Relaxed structures: W2Se3Te

In a sheet of W2Se3Te, every W atom was replaced by Nb, Mo, Sn or Re. Each began in the structure of W2Se3Te, and the atoms and the in-plane lattice relaxed within its symmetry.

A sheet of Nb2Se3Te, relaxed in PBE (VASP):
6
Lattice="3.5262 0 0 0 6.1245 0 0 0 16.5935" pbc="T T F"
Te 2.645 0.618 6.519
Se 0.882 3.669 6.721
Nb 2.645 2.734 8.409
Nb 0.882 5.631 8.436
Se 2.645 0.625 9.987
Se 0.882 3.647 10.11

A sheet of Mo2Se3Te, relaxed in PBE (VASP):
6
Lattice="3.3783 0 0 0 5.839 0 0 0 16.5523" pbc="T T F"
Te 2.534 0.583 6.498
Se 0.845 3.499 6.729
Mo 2.534 2.551 8.382
Mo 0.845 5.422 8.386
Se 2.534 0.585 10.008
Se 0.845 3.494 10.051

A sheet of Sn2Se3Te, relaxed in PBE (VASP):
6
Lattice="3.931 0 0 0 6.8236 0 0 0 16.6072" pbc="T T F"
Te 2.948 1.429 6.574
Se 0.983 4.87 6.839
Sn 0.983 0.276 8.429
Sn 2.948 3.728 8.397
Se 0.983 2.578 9.979
Se 2.948 5.974 10.007

A sheet of Re2Se3Te, unstable to distortion according to a learned potential, relaxed in PBE (VASP):
6
Lattice="3.2177 0 0 0 6.0525 0 0 0 16.5248" pbc="T T F"
Se 0.804 3.624 6.522
Te 2.413 0.681 6.71
Re 2.413 2.895 8.372
Re 0.804 5.282 8.378
Se 2.413 0.665 9.776
Se 0.804 3.578 10.21

A sheet of Sn2Se3Te, held on the lattice of W2Se3Te, relaxed in PBE (VASP):
6
Lattice="3.38 0 0 0 5.8416 0 0 0 16.5764" pbc="T T F"
Te 2.535 1.037 5.494
Se 0.845 3.056 5.641
Sn 2.535 2.543 8.785
Sn 0.845 5.446 8.801
Se 2.535 0.57 10.685
Se 0.845 3.488 10.709
